Relaxed structures: Cu2InGaTe4

One point defect at a time was put into Cu2InGaTe4: In vacancy; In interstitial. The perfect cell has 32 atoms. Its lattice was held, and the atoms relaxed.

A neutral In vacancy in Cu2InGaTe4 (I-4), 32-atom cell, relaxed in PBEsol (GPAW):
{"group": "I-4", "cell": {"a": 8.595, "c": 24.354}, "sites": [["Cu", "4e", 0, 0, 0.2485], ["Cu", "4f", 0, 0.5, 0.5051], ["Cu", "8g", 0.2416, 0.7518, 0.6221], ["Ga", "8g", 0.2355, 0.2519, 0.6204], ["In", "2a", 0, 0, 0], ["In", "2c", 0, 0.5, 0.25], ["In", "2d", 0, 0.5, 0.75], ["Te", "8g", 0.0053, 0.2299, 0.3155], ["Te", "8g", 0.0053, 0.7287, 0.0645], ["Te", "8g", 0.0088, 0.2333, 0.817], ["Te", "8g", 0.01, 0.7559, 0.557]]}

A neutral In interstitial in Cu2InGaTe4 (I-4), 32-atom cell, relaxed in PBEsol (GPAW):
33
Lattice="-6.0773 -6.0773 0 -6.0773 6.0773 0 0 -6.0773 -12.1769" pbc="T T T"
In -9.073 -9.099 -12.07
Cu -6.112 -6.125 -12.095
In -9.074 -3.109 -12.077
Cu -6.007 -0.051 -12.067
Te -4.593 -7.466 -10.597
Te -1.402 -4.74 -10.575
Te -7.509 -4.775 -10.506
Te -4.569 -1.37 -10.485
Cu -2.981 -6.137 -9.183
Ga -6.021 -9.145 -9.134
Ga -6.03 -3.09 -9.105
Cu -9.042 -6.14 -9.033
Te -4.317 -4.559 -7.732
Te -10.463 -4.545 -7.671
Te -7.771 -1.655 -7.7
Te -7.698 -7.749 -7.625
In -6.033 -6.068 -6.174
Cu -2.989 -3.167 -6.124
Cu -9.102 -3.051 -6.053
In -6.095 -0.163 -6.07
Te -4.497 -1.932 -4.55
Te -7.472 -4.358 -4.527
Te -10.529 -1.543 -4.459
Te -7.67 1.633 -4.464
Ga -4.523 1.624 -4.549
In -2.949 -0.153 -3.005
Cu -5.996 2.98 -3.01
Cu -6.009 -3.082 -2.913
Ga -9.061 0.036 -2.907
Te -4.693 -4.66 -1.454
Te -7.405 -1.493 -1.52
Te -1.205 -1.605 -1.411
Te -4.698 1.444 -1.383
